Crystal record: C10H7As3 (P-1)

This crystal was built from C10H7N3 (P-1) by replacing N by As.

Method
The geometry is from HSE06+D3 (VASP, 520 eV cutoff) under symmetry constraints. Values from r2SCAN+D3(BJ) (our DFT code) follow a separate relaxation.

Computing times, on virtual CPUs of a shared AMD EPYC server
Method | k-points | One run
HSE06+D3 (VASP) | 2×2×2 | not given
r2SCAN+D3(BJ) (our DFT code) | 3×3×2 | 1.9 min on 1 CPU
r2SCAN+rVV10 (our DFT code) | 3×3×2 | 23 s on 2 CPUs
ωB97X (VASP) | 2×2×1 | not given
One run is the wall time to compute the 40-atom cell from scratch, at fixed geometry with those k-points, plus any analysis of its bands, orbitals and charges, which differs between methods. Semilocal runs correct the energies, forces and stresses of HSE06+D3 (VASP) for a coarse k-mesh, and a single run's time leaves them out.

An atom moved by 1.8 Å as the cell relaxed, so its bonds may not be those that it was built with. The cell's proportions changed by 36% as it relaxed. The formation energy's elemental references include diamond-cubic C. HSE06+D3 (VASP): In tests on layered crystals, this functional mostly had a layer's own lattice within 1%, but put the layers 2 to 3% too far apart. The HSE06+D3 k-mesh is coarse, which can put its gap about 0.1 eV off.

Properties
Band gap (eV): HSE06+D3 gives 2.20, r2SCAN+D3(BJ) gives 1.58
Formation energy (eV/atom): r2SCAN+D3(BJ) gives 0.228
Volume per atom (Å³): HSE06+D3 gives 13.82, r2SCAN+D3(BJ) gives 13.06

In HSE06+D3 the conduction edge is mainly C p and As p. ωB97X typically makes a semiconductor's gap 4.2 eV too wide. The hybrid ωB97X in the program VASP disagrees on the band gap, giving 6.59 eV. The machine-learned potential PET-MAD-S 1.6+D3(BJ) has no result, as it relaxes the crystal to another structure.

Stability
At 0 K, rVV10 in our DFT code finds no imaginary vibration at the zone centre. In r2SCAN+D3(BJ) it is unstable against its elements.

Structure
data_C10H7As3
_symmetry_space_group_name_H-M 'P-1'
_symmetry_Int_Tables_number 2
_cell_length_a 7.346
_cell_length_b 7.507
_cell_length_c 11.063
_cell_angle_alpha 82.83
_cell_angle_beta 73.07
_cell_angle_gamma 71.43
loop_
_atom_site_label
_atom_site_fract_x
_atom_site_fract_y
_atom_site_fract_z
H1 0.6456 0.4095 0.2357
H2 0.115 0.4708 0.8739
H3 0.4149 0.1973 0.3741
H4 0.4306 0.1434 0.5821
H5 0.2979 0.7481 0.2615
H6 0.0901 0.8337 0.1119
H7 0.2753 0.1086 0.8094
C1 0.0524 0.7575 0.4268
C2 0.1566 0.2113 0.5277
C3 0.1676 0.2593 0.2985
C4 0.255 0.2221 0.3982
C5 0.0408 0.7003 0.6861
C6 0.2945 0.2564 0.1744
C7 0.2715 0.1647 0.6167
C8 0.1379 0.7732 0.296
C9 0.0227 0.8208 0.2123
C10 0.1845 0.1472 0.7431
As1 0.2238 0.6936 0.5335
As2 0.864 0.3331 0.163
As3 0.4411 0.2483 0.0278